Relaxed structures: Au5CuSn6

In Au5CuSn6, one Au atom in 15 (site 1 of 3) was replaced by Ga, Ag or Cd. All runs used one cell of 36 atoms, in which the atoms and the lattice relaxed.

Ga substituting for Au (site 1 of 3) in Au5CuSn6 (C2/m), 1 in 15, relaxed in PBEsol:
36
Lattice="-0.2716 0 9.226 6.5626 -6.4922 0.091 6.5626 6.4922 0.091" pbc="T T T"
Cu 6.58 -4.32 0.111
Cu 6.58 4.32 0.111
Sn 1.713 0 0.32
Sn 8.283 -2.194 0.415
Sn 8.283 2.194 0.415
Au 4.414 0 1.448
Au 4.384 -4.319 1.474
Au 4.384 4.319 1.474
Sn 6.901 0 2.812
Sn 6.845 -4.345 2.871
Sn 6.845 4.345 2.871
Au 2.139 0 3.112
Au 8.721 -2.2 3.199
Au 8.721 2.2 3.199
Sn 3.961 -2.14 3.324
Sn 3.961 2.14 3.324
Sn 10.47 0 3.497
Au 6.418 -2.173 4.69
Au 6.418 2.173 4.69
Au 12.927 0 4.83
Sn 8.883 -2.216 6.036
Sn 2.29 0 5.967
Sn 8.883 2.216 6.036
Au 4.127 -2.119 6.183
Au 4.127 2.119 6.183
Au 10.579 0 6.397
Sn 6.025 0 6.524
Sn 5.93 -4.342 6.579
Sn 5.93 4.342 6.579
Au 8.466 -4.336 7.923
Au 8.466 4.336 7.923
Ga 8.507 0 7.966
Sn 4.64 -2.15 8.969
Sn 4.64 2.15 8.969
Sn 11.242 0 9.146
Cu 6.38 0 9.258

Ag substituting for Au (site 1 of 3) in Au5CuSn6 (C2/m), 1 in 15, relaxed in PBEsol:
36
Lattice="-0.3577 0 9.1941 6.5753 -6.4727 0.0298 6.5753 6.4727 0.0298" pbc="T T T"
Cu 6.581 -4.306 0.04
Cu 6.581 4.306 0.04
Sn 1.679 0 0.3
Sn 8.226 -2.162 0.356
Sn 8.226 2.162 0.356
Au 4.349 -4.331 1.39
Au 4.371 0 1.404
Au 4.349 4.331 1.39
Sn 6.838 -4.309 2.783
Sn 6.864 0 2.78
Sn 6.838 4.309 2.783
Au 8.726 -2.179 3.137
Au 2.138 0 3.089
Au 8.726 2.179 3.137
Sn 3.95 -2.153 3.264
Sn 10.5 0 3.314
Sn 3.95 2.153 3.264
Au 6.399 -2.151 4.633
Au 6.399 2.151 4.633
Au 12.961 0 4.652
Sn 2.262 0 5.947
Sn 8.865 -2.161 5.974
Sn 8.865 2.161 5.974
Au 4.065 -2.14 6.114
Au 4.065 2.14 6.114
Au 10.635 0 6.175
Sn 5.931 -4.314 6.471
Sn 5.946 0 6.49
Sn 5.931 4.314 6.471
Au 8.425 -4.306 7.844
Au 8.425 4.306 7.844
Ag 8.462 0 7.869
Sn 4.543 -2.157 8.908
Sn 11.183 0 8.938
Sn 4.543 2.157 8.908
Cu 6.232 0 9.218

Cd substituting for Au (site 1 of 3) in Au5CuSn6 (C2/m), 1 in 15, relaxed in PBEsol:
36
Lattice="-0.3192 0 9.2326 6.5911 -6.4842 0.0581 6.5911 6.4842 0.0581" pbc="T T T"
Cu 6.596 -4.315 0.068
Cu 6.596 4.315 0.068
Sn 1.719 0 0.301
Sn 8.227 -2.228 0.44
Sn 8.227 2.228 0.44
Au 4.37 -4.338 1.423
Au 4.406 0 1.441
Au 4.37 4.338 1.423
Sn 6.855 -4.325 2.825
Sn 6.903 0 2.813
Sn 6.855 4.325 2.825
Au 2.141 0 3.098
Au 8.757 -2.191 3.181
Au 8.757 2.191 3.181
Sn 3.972 -2.148 3.303
Sn 3.972 2.148 3.303
Sn 10.525 0 3.393
Au 6.431 -2.159 4.673
Au 12.997 0 4.735
Au 6.431 2.159 4.673
Sn 8.931 -2.211 5.977
Sn 2.279 0 5.963
Sn 8.931 2.211 5.977
Au 4.109 -2.123 6.165
Au 4.109 2.123 6.165
Au 10.677 0 6.268
Sn 5.958 -4.319 6.531
Sn 5.955 0 6.525
Sn 5.958 4.319 6.531
Au 8.465 -4.314 7.893
Au 8.465 4.314 7.893
Cd 8.548 0 7.973
Sn 4.583 -2.159 8.962
Sn 4.583 2.159 8.962
Sn 11.332 0 9.052
Cu 6.294 0 9.279
